Relaxed structures: Mg2CdZnO4

One point defect at a time was put into Mg2CdZnO4: Zn vacancy; Zn interstitial. The perfect cell has 32 atoms. Its lattice was held, and the atoms relaxed.

A neutral Zn vacancy in Mg2CdZnO4 (P3m1), 32-atom cell, spin-polarized, relaxed in PBEsol:
{"group": "P3m1", "cell": {"a": 6.646, "c": 10.751}, "sites": [["Cd", "1a", 0, 0, 0.2479], ["Cd", "3d", 0.5001, 0.0002, 0.2444], ["Mg", "1b", "1/3", "2/3", 0.5155], ["Mg", "1b", "1/3", "2/3", 0.9884], ["Mg", "3d", 0.3326, 0.1663, 0.9868], ["Mg", "3d", 0.3355, 0.1678, 0.5194], ["O", "1a", 0, 0, 0.042], ["O", "1a", 0, 0, 0.545], ["O", "1b", "1/3", "2/3", 0.3321], ["O", "1b", "1/3", "2/3", 0.8034], ["O", "3d", 0.001, 0.5005, 0.041], ["O", "3d", 0.002, 0.501, 0.5665], ["O", "3d", 0.3362, 0.1681, 0.334], ["O", "3d", 0.3645, 0.1823, 0.8044], ["Zn", "3d", 0.0003, 0.5002, 0.7484]]}

A neutral Zn interstitial in Mg2CdZnO4 (P3m1), 32-atom cell, relaxed in PBEsol:
33
Lattice="0 -5.7554 3.3229 0 5.7554 3.3229 -10.7514 0 0" pbc="T T T"
Zn -8.059 0.02 0.063
O -6.117 0.033 0.064
O -0.348 -2.828 1.66
Zn -8.039 -2.7 1.66
O -6.118 -2.744 1.66
O -3.457 -0.988 1.66
Mg -10.709 -0.88 1.66
O -8.737 -0.881 1.66
Mg -5.416 -0.909 1.66
Cd -1.749 1.97 1.66
Mg -10.379 -3.793 3.226
O -0.347 -5.666 3.285
O -8.413 -3.784 3.28
Mg -5.797 -3.798 3.264
O -3.797 -3.747 3.325
Zn -8.059 0.02 3.257
O -6.117 0.033 3.256
O -3.797 2.009 3.318
Cd -2.703 0.043 3.389
O -0.347 0.09 3.358
Mg -10.379 1.963 3.418
O -8.413 1.972 3.363
Mg -5.797 1.957 3.379
O -10.534 -2.827 4.983
Zn -8.166 -2.792 4.983
O -6.079 -2.782 4.983
Zn -3.99 -2.759 4.983
Mg -10.499 -0.866 4.983
O -3.779 -0.879 4.983
O -8.49 -0.838 4.983
Mg -5.784 -0.794 4.983
Cd -2.612 2.791 4.983
Cd -2.703 0.043 6.577
